Relaxed structures from a DFT study of B on O's site in Sc2O3 (Ia-3)

They can include metastable forms and reference structures, such as a clean host or a free molecule. Learned potentials proposed many of the starting structures, and made any amorphous part.

A periodic cell (BO95Sc64, atomic moments summing to 0.6 μB), relaxed in r2SCAN:
160
Lattice="-9.8336 -9.8336 0 -9.8336 0 -9.8336 0 -9.8336 -9.8336" pbc="T T T"
O -11.209 -11.129 -18.763
O -13.804 -13.349 -18.401
O -16.014 -15.674 -18.333
Sc -11.97 -9.852 -17.266
Sc -12.646 -14.741 -17.204
Sc -14.739 -12.277 -16.876
Sc -9.801 -7.373 -16.828
O -16.006 -13.774 -16.168
O -13.478 -10.767 -16.152
O -15.684 -18.273 -16.051
O -8.549 -8.931 -16.128
O -13.819 -16.131 -16.038
O -10.795 -11.222 -16.046
O -18.039 -15.956 -15.949
O -11.363 -8.585 -15.81
O -13.349 -13.452 -15.697
Sc -19.515 -14.878 -14.787
Sc -14.753 -14.732 -14.755
Sc -17.201 -12.642 -14.766
Sc -12.309 -11.93 -14.755
Sc -9.922 -9.783 -14.789
Sc -7.441 -7.604 -14.792
Sc -12.308 -16.849 -14.747
Sc -9.842 -14.73 -14.741
Sc -4.951 -9.815 -14.75
B -9.656 -7.41 -13.921
O -13.394 -18.373 -13.815
O -16.131 -16.005 -13.811
O -11.234 -13.445 -13.815
O -8.469 -11.008 -13.801
O -13.364 -8.55 -13.807
O -10.776 -16.131 -13.469
O -15.689 -13.346 -13.459
O -13.825 -11.221 -13.457
O -13.467 -15.683 -13.357
O -18.357 -13.838 -13.366
O -11.151 -10.759 -13.358
O -6.309 -8.848 -13.369
O -10.7 -6.52 -13.402
O -8.549 -13.756 -13.349
Sc -14.776 -17.199 -12.654
Sc -9.856 -12.257 -12.642
Sc -16.862 -14.757 -12.283
Sc -11.951 -14.736 -12.299
Sc -12.651 -9.83 -12.276
Sc -2.817 -9.833 -12.303
Sc -11.932 -4.922 -12.278
Sc -7.692 -9.862 -12.244
Sc -9.839 -17.206 -11.957
Sc -14.76 -12.289 -11.937
Sc -4.902 -12.296 -11.947
Sc -9.845 -7.381 -11.649
O -8.548 -15.683 -11.267
O -11.128 -18.723 -11.248
O -13.471 -13.811 -11.221
O -16.042 -10.765 -11.222
O -6.202 -10.774 -11.242
O -10.792 -13.334 -11.131
O -18.726 -11.239 -11.132
O -8.897 -11.229 -11.106
O -11.15 -8.93 -11.138
O -13.822 -8.432 -11.111
O -3.99 -8.443 -11.138
O -5.854 -6.311 -11.109
O -8.535 -5.814 -11.135
O -10.759 -3.529 -11.116
O -11.24 -16.031 -10.794
O -16.145 -13.458 -10.762
O -6.294 -13.455 -10.771
O -13.365 -11.121 -10.762
O -3.526 -11.121 -10.773
O -8.418 -8.563 -10.767
O -11.266 -6.173 -10.704
Sc -7.386 -16.854 -9.858
Sc -9.844 -14.758 -9.853
Sc -14.728 -4.925 -9.857
Sc -14.746 -14.742 -9.826
Sc -12.302 -12.644 -9.828
Sc -17.211 -11.934 -9.83
Sc -7.377 -11.94 -9.833
Sc -9.85 -9.876 -9.783
Sc -14.764 -9.832 -9.826
Sc -4.914 -9.824 -9.84
Sc -12.325 -7.74 -9.785
Sc -2.45 -7.72 -9.847
Sc -7.352 -7 -9.796
Sc -9.83 -4.881 -9.781
Sc -12.278 -2.804 -9.841
O -8.481 -13.427 -8.961
O -11.242 -11.13 -8.868
O -16.156 -8.535 -8.901
O -6.312 -8.542 -8.892
O -13.361 -6.202 -8.88
O -3.518 -6.205 -8.89
O -8.432 -3.616 -8.864
O -8.906 -16.141 -8.612
O -5.861 -11.22 -8.556
O -0.932 -8.433 -8.57
O -13.814 -13.359 -8.53
O -15.688 -11.225 -8.536
O -3.642 -8.895 -8.468
O -10.771 -8.445 -8.515
O -8.897 -6.31 -8.513
O -11.127 -13.823 -8.441
O -8.548 -10.783 -8.416
O -13.476 -8.897 -8.417
O -6.202 -5.847 -8.421
O -11.122 -3.953 -8.416
O -8.544 -0.925 -8.448
Sc -9.845 -12.312 -7.708
Sc -14.775 -7.364 -7.72
Sc -4.913 -7.378 -7.73
Sc -9.826 -2.433 -7.716
Sc -7.656 -14.671 -7.487
Sc -16.858 -9.819 -7.366
Sc -7.028 -9.83 -7.368
Sc -2.794 -4.918 -7.368
Sc -11.955 -9.837 -7.341
Sc -7.726 -4.907 -7.345
Sc -9.839 -7.372 -6.999
Sc -4.918 -2.452 -7.012
O -13.469 -10.777 -6.285
O -8.547 -8.893 -6.303
O -1.263 -5.859 -6.277
O -11.127 -5.847 -6.304
O -6.212 -3.964 -6.287
O -8.871 -13.352 -6.218
O -10.783 -11.236 -6.191
O -5.855 -8.431 -6.205
O -3.978 -6.314 -6.208
O -8.895 -3.502 -6.189
O -6.314 -11.11 -5.86
O -3.522 -3.637 -5.852
O -11.235 -8.547 -5.83
O -8.445 -6.193 -5.83
O -6.318 -1.281 -5.849
Sc -2.492 -7.07 -4.973
Sc -12.28 -11.977 -4.898
Sc -9.836 -9.846 -4.91
Sc -4.924 -9.836 -4.916
Sc -7.377 -7.724 -4.911
Sc -4.913 -4.908 -4.911
Sc -7.39 -2.768 -4.905
O -8.441 -11.135 -3.985
O -6.297 -6.197 -3.984
O -1.357 -3.706 -3.981
O -8.903 -8.447 -3.635
O -5.857 -3.511 -3.63
O -3.986 -1.391 -3.627
O -11.125 -10.805 -3.515
O -6.21 -8.889 -3.522
O -3.581 -5.872 -3.539
Sc -9.823 -12.329 -2.827
Sc -4.913 -7.374 -2.813
Sc -7.731 -9.844 -2.464
Sc -7.025 -4.902 -2.465
O -3.603 -3.979 -1.427
O -5.848 -6.295 -1.315
O -8.439 -8.545 -0.962
Sc -9.829 -9.822 -0.013

A periodic cell (BO95Sc64, charge +2, atomic moments summing to 0.5 μB), relaxed in r2SCAN:
160
Lattice="-9.8336 -9.8336 0 -9.8336 0 -9.8336 0 -9.8336 -9.8336" pbc="T T T"
O -11.242 -11.127 -18.701
O -13.821 -13.367 -18.382
O -16.034 -15.688 -18.28
Sc -12.647 -14.749 -17.213
Sc -11.965 -9.828 -17.215
Sc -14.772 -12.291 -16.879
Sc -9.838 -7.356 -16.856
O -15.646 -18.291 -16.057
O -16.034 -13.805 -16.145
O -13.481 -10.777 -16.144
O -8.512 -8.859 -16.073
O -13.82 -16.128 -16.046
O -10.795 -11.244 -15.984
O -18.259 -16.017 -15.711
O -13.344 -13.45 -15.693
O -11.208 -8.568 -15.677
Sc -9.775 -9.863 -14.865
Sc -12.302 -16.86 -14.755
Sc -17.221 -12.639 -14.75
Sc -12.349 -11.974 -14.779
Sc -7.259 -7.63 -14.822
Sc -14.743 -14.733 -14.745
O -13.368 -18.379 -13.81
O -16.105 -16.008 -13.817
O -11.213 -13.389 -13.786
O -8.463 -11.111 -13.816
O -13.398 -8.562 -13.818
O -10.78 -16.124 -13.467
O -15.698 -13.346 -13.457
O -13.836 -11.257 -13.467
O -10.746 -6.335 -13.486
O -13.456 -15.684 -13.359
O -18.383 -13.817 -13.361
O -8.538 -13.827 -13.351
O -6.256 -8.871 -13.382
O -11.119 -10.648 -13.151
Sc -14.744 -17.205 -12.636
Sc -9.766 -12.391 -12.6
B -10.469 -9.562 -12.555
Sc -11.949 -14.752 -12.284
Sc -16.858 -14.749 -12.299
Sc -12.946 -9.868 -12.264
Sc -7.719 -9.843 -12.289
Sc -2.81 -9.839 -12.292
Sc -11.944 -4.926 -12.3
Sc -4.912 -12.301 -11.95
Sc -9.744 -7.273 -11.981
Sc -9.845 -17.211 -11.944
Sc -14.799 -12.333 -11.908
O -11.103 -9.059 -11.421
O -11.131 -18.732 -11.22
O -8.551 -15.691 -11.227
O -13.468 -13.815 -11.218
O -16.056 -10.768 -11.215
O -6.219 -10.778 -11.24
O -8.528 -5.81 -11.2
O -10.767 -13.368 -11.111
O -18.748 -11.233 -11.108
O -8.906 -11.231 -11.106
O -13.826 -8.433 -11.104
O -3.986 -8.446 -11.123
O -5.854 -6.308 -11.123
O -10.782 -3.549 -11.118
O -11.239 -16.041 -10.775
O -16.162 -13.466 -10.758
O -6.309 -13.468 -10.774
O -3.531 -11.128 -10.773
O -8.458 -8.523 -10.822
O -11.196 -6.28 -10.807
O -13.424 -11.139 -10.732
Sc -7.389 -16.863 -9.836
Sc -9.841 -14.769 -9.824
Sc -4.926 -14.746 -9.843
Sc -12.3 -12.651 -9.823
Sc -7.359 -11.962 -9.83
Sc -17.239 -11.945 -9.824
Sc -14.805 -9.845 -9.78
Sc -4.921 -9.833 -9.841
Sc -0.013 -9.83 -9.825
Sc -12.333 -7.698 -9.806
Sc -2.466 -7.727 -9.835
Sc -7.365 -7.014 -9.831
Sc -9.84 -4.917 -9.818
Sc -4.92 -4.924 -9.823
Sc -12.3 -2.811 -9.836
Sc -9.761 -9.86 -9.744
O -8.449 -13.462 -8.902
O -11.216 -11.115 -8.917
O -16.169 -8.548 -8.875
O -6.327 -8.547 -8.906
O -13.341 -6.211 -8.91
O -3.533 -6.21 -8.893
O -8.461 -3.629 -8.882
O -5.865 -11.228 -8.554
O -10.783 -8.438 -8.612
O -8.896 -16.148 -8.545
O -13.817 -13.36 -8.54
O -15.716 -11.233 -8.527
O -0.949 -8.438 -8.531
O -8.9 -6.318 -8.545
O -11.133 -13.814 -8.436
O -8.542 -10.78 -8.43
O -13.474 -8.888 -8.441
O -3.642 -8.9 -8.439
O -6.213 -5.856 -8.437
O -11.132 -3.984 -8.439
O -8.566 -0.933 -8.405
Sc -9.85 -12.314 -7.719
Sc -14.757 -7.367 -7.728
Sc -4.923 -7.374 -7.728
Sc -9.846 -2.472 -7.719
Sc -7.717 -14.736 -7.39
Sc -16.859 -9.848 -7.359
Sc -11.959 -9.844 -7.378
Sc -7.028 -9.821 -7.374
Sc -7.733 -4.922 -7.37
Sc -2.817 -4.927 -7.371
Sc -9.845 -7.372 -7.033
Sc -4.919 -2.471 -7.018
O -13.468 -10.781 -6.314
O -8.562 -8.893 -6.325
O -1.292 -5.87 -6.312
O -11.131 -5.848 -6.312
O -6.212 -3.985 -6.306
O -8.897 -13.353 -6.21
O -10.786 -11.232 -6.214
O -5.875 -8.435 -6.21
O -3.977 -6.327 -6.203
O -8.9 -3.519 -6.197
O -6.329 -11.119 -5.869
O -11.242 -8.545 -5.886
O -8.463 -6.205 -5.853
O -3.529 -3.639 -5.854
O -6.317 -1.295 -5.842
Sc -4.963 -9.826 -4.953
Sc -9.826 -14.747 -4.926
Sc -12.296 -11.951 -4.917
Sc -9.847 -9.841 -4.922
Sc -7.405 -7.727 -4.914
Sc -2.459 -7.047 -4.92
Sc -9.847 -4.919 -4.929
Sc -4.915 -4.923 -4.922
Sc -7.363 -2.819 -4.923
Sc -4.916 -0.011 -4.91
O -8.454 -11.126 -3.976
O -6.319 -6.211 -3.983
O -1.4 -3.644 -3.977
O -8.915 -8.444 -3.633
O -5.857 -3.535 -3.629
O -3.984 -1.398 -3.63
O -11.129 -10.78 -3.527
O -6.22 -8.904 -3.524
O -3.622 -5.875 -3.529
Sc -9.843 -12.299 -2.805
Sc -4.949 -7.355 -2.829
Sc -7.746 -9.838 -2.455
Sc -7.018 -4.933 -2.453
O -3.627 -3.993 -1.4
O -5.857 -6.318 -1.292
O -8.454 -8.547 -0.936

A periodic cell (BO95Sc64, charge +5), relaxed in r2SCAN:
160
Lattice="-9.8336 -9.8336 0 -9.8336 0 -9.8336 0 -9.8336 -9.8336" pbc="T T T"
O -11.238 -11.121 -18.723
O -13.819 -13.364 -18.388
O -16.043 -15.697 -18.297
Sc -11.998 -9.857 -17.267
Sc -12.649 -14.751 -17.226
Sc -14.774 -12.303 -16.868
Sc -9.96 -7.262 -16.935
O -15.599 -18.288 -16.151
O -16.054 -13.85 -16.135
O -13.478 -10.794 -16.146
O -13.844 -16.142 -16.049
O -10.842 -11.279 -16.038
O -18.291 -16.151 -15.767
O -13.375 -13.48 -15.693
O -11.166 -8.557 -15.733
O -8.281 -9.233 -15.59
Sc -16.923 -17.358 -15.004
Sc -12.297 -16.857 -14.782
Sc -9.872 -14.775 -14.759
Sc -14.734 -14.715 -14.76
Sc -17.221 -12.653 -14.751
Sc -10.106 -9.97 -14.826
Sc -12.385 -12.003 -14.727
B -7.459 -10.113 -14.7
Sc -9.816 -4.926 -14.738
O -8.362 -10.948 -13.886
O -13.484 -18.344 -13.785
O -11.244 -13.469 -13.794
O -6.687 -9.22 -13.769
O -13.341 -8.574 -13.834
O -16.087 -16.115 -13.743
O -10.795 -16.154 -13.475
O -15.702 -13.385 -13.454
O -13.825 -11.242 -13.454
O -10.658 -6.46 -13.48
O -18.383 -13.848 -13.362
O -13.445 -15.657 -13.35
O -8.557 -13.761 -13.348
O -11.11 -10.796 -13.325
Sc -9.888 -12.36 -12.598
Sc -14.618 -17.053 -12.543
Sc -11.937 -14.758 -12.274
Sc -16.875 -14.729 -12.257
Sc -2.817 -9.853 -12.276
Sc -12.668 -9.84 -12.281
Sc -11.956 -4.901 -12.286
Sc -7.658 -9.964 -12.059
Sc -9.842 -17.221 -11.964
Sc -4.889 -12.324 -11.958
Sc -14.762 -12.307 -11.934
Sc -9.934 -7.261 -11.794
O -8.553 -15.686 -11.253
O -11.147 -18.725 -11.24
O -13.471 -13.829 -11.212
O -16.043 -10.786 -11.206
O -6.154 -10.779 -11.204
O -11.118 -8.891 -11.242
O -8.559 -5.83 -11.189
O -10.779 -13.354 -11.121
O -8.866 -11.277 -11.133
O -18.739 -11.24 -11.108
O -13.813 -8.458 -11.132
O -3.998 -8.444 -11.112
O -5.865 -6.29 -11.092
O -10.783 -3.528 -11.119
O -8.441 -8.519 -10.952
O -11.234 -16.039 -10.774
O -16.166 -13.458 -10.756
O -6.293 -13.463 -10.784
O -13.362 -11.135 -10.771
O -3.52 -11.129 -10.785
O -11.246 -6.185 -10.749
Sc -7.384 -16.858 -9.884
Sc -14.736 -9.845 -9.866
Sc -9.84 -14.767 -9.848
Sc -12.301 -12.652 -9.837
Sc -7.353 -12.003 -9.772
Sc -17.231 -11.94 -9.847
Sc -9.865 -9.866 -9.816
Sc -4.892 -9.844 -9.787
Sc -12.309 -7.754 -9.827
Sc -2.469 -7.711 -9.841
Sc -7.375 -7.013 -9.812
Sc -9.835 -4.871 -9.801
Sc -4.932 -4.912 -9.816
Sc -12.298 -2.81 -9.831
O -8.444 -13.482 -8.894
O -11.224 -11.133 -8.914
O -6.343 -8.56 -8.921
O -16.142 -8.544 -8.947
O -13.336 -6.205 -8.921
O -3.543 -6.204 -8.897
O -8.454 -3.602 -8.874
O -8.909 -16.154 -8.572
O -10.759 -8.467 -8.56
O -0.963 -8.435 -8.552
O -11.133 -13.829 -8.452
O -13.821 -13.352 -8.54
O -15.714 -11.218 -8.477
O -5.863 -11.238 -8.539
O -8.56 -10.791 -8.459
O -13.451 -8.91 -8.462
O -8.91 -6.313 -8.545
O -3.646 -8.888 -8.434
O -6.225 -5.854 -8.422
O -11.125 -3.963 -8.426
O -8.573 -0.862 -8.405
Sc -14.703 -7.346 -7.808
Sc -9.852 -12.317 -7.718
Sc -4.943 -7.379 -7.716
Sc -9.839 -2.468 -7.735
Sc -16.826 -9.82 -7.53
Sc -7.721 -14.745 -7.42
Sc -11.938 -9.847 -7.391
Sc -7.054 -9.84 -7.368
Sc -7.753 -4.934 -7.376
Sc -2.817 -4.935 -7.391
Sc -4.874 -2.534 -7.066
Sc -9.842 -7.39 -7.023
O -13.508 -10.809 -6.342
O -8.574 -8.904 -6.311
O -11.143 -5.867 -6.312
O -1.302 -5.855 -6.313
O -6.215 -3.931 -6.311
O -8.905 -13.411 -6.208
O -10.801 -11.251 -6.212
O -5.877 -8.454 -6.213
O -3.972 -6.334 -6.202
O -8.918 -3.525 -6.194
O -6.33 -11.142 -5.862
O -11.276 -8.566 -5.853
O -3.524 -3.653 -5.87
O -8.457 -6.201 -5.849
O -6.555 -1.128 -5.657
Sc -14.602 -9.828 -4.977
Sc -12.273 -11.987 -4.92
Sc -9.844 -9.849 -4.91
Sc -4.946 -9.847 -4.93
Sc -7.392 -7.734 -4.916
Sc -2.48 -7.053 -4.91
Sc -4.896 -4.949 -4.912
Sc -7.384 -2.967 -4.914
O -8.458 -11.144 -3.972
O -6.303 -6.207 -3.991
O -1.389 -3.689 -3.989
O -3.998 -1.381 -3.662
O -8.908 -8.46 -3.635
O -5.85 -3.543 -3.638
O -11.147 -10.807 -3.522
O -6.208 -8.903 -3.524
O -3.587 -5.881 -3.541
Sc -9.835 -12.301 -2.801
Sc -4.926 -7.394 -2.822
Sc -7.729 -9.841 -2.466
Sc -7.015 -4.937 -2.451
O -3.622 -3.985 -1.416
O -5.85 -6.314 -1.307
O -8.459 -8.55 -0.949
Sc -9.86 -9.825 -0.034
Sc -4.915 -4.917 -0.014

A periodic cell (BO95Sc64, charge +4, atomic moments summing to 0.4 μB), relaxed in r2SCAN:
160
Lattice="-9.8336 -9.8336 0 -9.8336 0 -9.8336 0 -9.8336 -9.8336" pbc="T T T"
O -11.233 -11.13 -18.72
O -13.814 -13.368 -18.389
O -16.042 -15.696 -18.305
Sc -12.641 -14.758 -17.23
Sc -11.971 -9.862 -17.246
Sc -14.764 -12.309 -16.869
Sc -9.97 -7.248 -16.941
O -15.642 -18.267 -16.121
O -13.822 -16.15 -16.051
O -16.047 -13.854 -16.141
O -13.468 -10.799 -16.147
O -10.808 -11.247 -16.015
O -18.303 -16.162 -15.77
O -13.369 -13.486 -15.695
O -11.155 -8.537 -15.729
O -8.249 -9.341 -15.632
Sc -17.049 -17.427 -14.891
Sc -12.29 -16.863 -14.782
Sc -14.738 -14.737 -14.773
Sc -17.215 -12.665 -14.752
Sc -12.352 -11.999 -14.738
B -7.423 -10.201 -14.724
Sc -10.066 -9.898 -14.746
Sc -9.827 -4.929 -14.731
O -8.333 -11.031 -13.91
O -13.468 -18.347 -13.784
O -11.235 -13.487 -13.803
O -6.617 -9.346 -13.791
O -13.334 -8.58 -13.831
O -16.082 -16.141 -13.747
O -10.792 -16.168 -13.471
O -15.698 -13.404 -13.459
O -13.817 -11.255 -13.457
O -10.727 -6.385 -13.469
O -13.439 -15.659 -13.354
O -18.38 -13.855 -13.361
O -8.555 -13.801 -13.348
O -11.113 -10.827 -13.313
Sc -9.874 -12.37 -12.609
Sc -14.608 -17.057 -12.547
Sc -16.872 -14.752 -12.261
Sc -11.931 -14.763 -12.275
Sc -12.66 -9.852 -12.277
Sc -2.817 -9.859 -12.278
Sc -11.945 -4.924 -12.286
Sc -7.722 -9.908 -12.093
Sc -9.838 -17.231 -11.958
Sc -4.904 -12.309 -11.961
Sc -14.758 -12.319 -11.941
Sc -9.883 -7.325 -11.866
O -8.549 -15.697 -11.251
O -11.142 -18.734 -11.237
O -13.468 -13.839 -11.21
O -16.04 -10.797 -11.212
O -6.184 -10.751 -11.217
O -11.119 -8.907 -11.234
O -8.549 -5.858 -11.2
O -10.775 -13.361 -11.125
O -8.882 -11.268 -11.144
O -18.735 -11.247 -11.114
O -13.812 -8.465 -11.131
O -3.989 -8.447 -11.114
O -5.858 -6.304 -11.091
O -10.778 -3.538 -11.121
O -11.23 -16.048 -10.773
O -16.164 -13.471 -10.762
O -6.297 -13.459 -10.787
O -13.363 -11.146 -10.771
O -3.525 -11.132 -10.785
O -8.451 -8.541 -10.822
O -11.229 -6.212 -10.767
Sc -7.378 -16.862 -9.881
Sc -9.834 -14.767 -9.851
Sc -14.731 -9.851 -9.863
Sc -12.3 -12.659 -9.835
Sc -17.228 -11.953 -9.847
Sc -7.359 -11.986 -9.795
Sc -9.864 -9.861 -9.808
Sc -4.902 -9.847 -9.797
Sc -12.297 -7.748 -9.835
Sc -2.465 -7.724 -9.837
Sc -7.38 -7.026 -9.803
Sc -9.839 -4.902 -9.819
Sc -4.934 -4.92 -9.813
Sc -12.294 -2.817 -9.836
O -8.44 -13.483 -8.9
O -11.228 -11.144 -8.904
O -6.326 -8.563 -8.902
O -16.138 -8.547 -8.949
O -13.341 -6.207 -8.92
O -3.538 -6.211 -8.896
O -8.455 -3.614 -8.879
O -8.905 -16.154 -8.577
O -0.951 -8.443 -8.553
O -11.133 -13.838 -8.455
O -13.826 -13.356 -8.536
O -15.707 -11.228 -8.489
O -5.861 -11.245 -8.545
O -8.558 -10.802 -8.453
O -13.458 -8.91 -8.455
O -10.77 -8.47 -8.548
O -8.911 -6.32 -8.54
O -3.633 -8.9 -8.434
O -6.22 -5.864 -8.42
O -11.119 -3.971 -8.431
O -8.562 -0.877 -8.422
Sc -14.72 -7.353 -7.787
Sc -9.847 -12.324 -7.718
Sc -4.934 -7.392 -7.715
Sc -9.837 -2.466 -7.722
Sc -16.819 -9.824 -7.526
Sc -7.717 -14.755 -7.418
Sc -11.942 -9.854 -7.394
Sc -7.045 -9.851 -7.368
Sc -7.754 -4.946 -7.384
Sc -2.825 -4.932 -7.389
Sc -4.892 -2.533 -7.053
Sc -9.837 -7.403 -7.022
O -13.504 -10.818 -6.352
O -8.566 -8.917 -6.311
O -11.134 -5.879 -6.316
O -1.308 -5.842 -6.316
O -6.212 -3.965 -6.315
O -8.897 -13.416 -6.208
O -10.796 -11.256 -6.209
O -5.868 -8.465 -6.207
O -3.97 -6.338 -6.202
O -8.92 -3.552 -6.199
O -6.32 -11.152 -5.861
O -3.531 -3.654 -5.864
O -11.271 -8.575 -5.848
O -8.451 -6.218 -5.849
O -6.513 -1.201 -5.7
Sc -14.6 -9.814 -4.99
Sc -12.276 -11.987 -4.919
Sc -9.841 -9.858 -4.911
Sc -4.934 -9.858 -4.925
Sc -7.385 -7.746 -4.917
Sc -2.477 -7.045 -4.899
Sc -9.867 -4.96 -4.927
Sc -4.895 -4.961 -4.91
Sc -7.384 -3.005 -4.915
O -8.452 -11.153 -3.976
O -6.308 -6.22 -3.988
O -1.388 -3.673 -3.988
O -3.99 -1.381 -3.665
O -8.903 -8.469 -3.634
O -5.845 -3.559 -3.636
O -11.141 -10.805 -3.52
O -6.204 -8.915 -3.523
O -3.609 -5.887 -3.529
Sc -9.834 -12.309 -2.804
Sc -4.925 -7.404 -2.818
Sc -7.725 -9.853 -2.466
Sc -7.009 -4.946 -2.448
O -3.625 -3.98 -1.418
O -5.847 -6.319 -1.306
O -8.452 -8.559 -0.949
Sc -9.853 -9.838 -0.031
Sc -4.909 -4.917 -0.017

A periodic cell (BO47Sc32, charge +5), relaxed in r2SCAN:
80
Lattice="0 0 -9.8336 0 9.8336 0 9.8336 0 0" pbc="T T T"
O 3.556 1.26 -8.99
O 6.313 3.603 -8.94
O 1.422 6.222 -8.899
O 8.464 8.508 -8.946
O 0.964 3.549 -8.632
O 5.858 6.31 -8.596
O 4.025 8.42 -8.615
O 6.197 0.907 -8.49
O 8.846 1.342 -8.464
O 3.633 3.958 -8.495
O 8.565 5.825 -8.474
O 1.283 8.979 -8.328
Sc 4.896 2.444 -7.801
Sc 0.02 7.334 -7.765
Sc 6.986 4.935 -7.462
Sc 2.963 9.728 -7.537
Sc 7.661 9.691 -7.54
Sc 2.155 4.904 -7.441
Sc 9.678 2.717 -7.25
Sc 4.925 7.338 -7.067
O 3.815 1.373 -6.284
O 5.774 3.505 -6.258
O 8.461 4.011 -6.335
O 3.635 5.818 -6.334
O 8.857 8.44 -6.251
O 6.197 8.878 -6.338
O 0.952 6.274 -6.24
O 1.285 3.43 -5.901
O 6.313 6.192 -5.908
O 3.514 8.524 -5.921
O 9.028 1.516 -5.531
Sc 7.19 2.838 -5.013
Sc 0.009 5.008 -4.995
Sc 2.669 2.248 -4.9
Sc 4.946 4.968 -4.946
Sc 2.514 6.993 -4.95
Sc 7.317 7.661 -4.938
Sc 9.832 9.472 -4.875
Sc 4.897 9.787 -4.948
B 9.682 2.164 -4.485
O 6.348 1.253 -4.101
O 3.603 3.674 -3.994
O 8.452 6.117 -3.986
O 1.464 8.521 -3.961
O 0.886 1.472 -3.863
O 9.097 3.215 -3.814
O 4 6.314 -3.665
O 5.868 8.443 -3.673
O 6.301 3.941 -3.586
O 1.298 5.814 -3.575
O 3.626 0.984 -3.543
O 8.588 8.804 -3.538
Sc 4.973 2.454 -2.806
Sc 0.049 7.286 -2.757
Sc 2.838 4.936 -2.466
Sc 7.06 9.809 -2.485
Sc 7.684 4.948 -2.426
Sc 2.198 9.779 -2.434
Sc 4.94 7.367 -2.152
Sc 0.039 2.459 -1.93
O 8.586 0.915 -1.382
O 5.911 1.371 -1.358
O 1.319 3.978 -1.421
O 6.214 5.84 -1.439
O 3.654 8.873 -1.443
O 4.015 3.521 -1.337
O 8.892 6.298 -1.306
O 0.976 8.414 -1.266
O 1.422 1.265 -1.01
O 8.469 3.617 -1.002
O 3.54 6.203 -0.971
O 6.343 8.534 -0.996
Sc 2.524 2.802 -0.063
Sc 0.039 4.97 -0.053
Sc 4.96 9.825 -0.093
Sc 7.356 2.092 -0.033
Sc 4.923 4.908 -0.036
Sc 7.37 7.011 -0.038
Sc 2.499 7.681 -0.037
Sc 0.037 9.801 -0.013
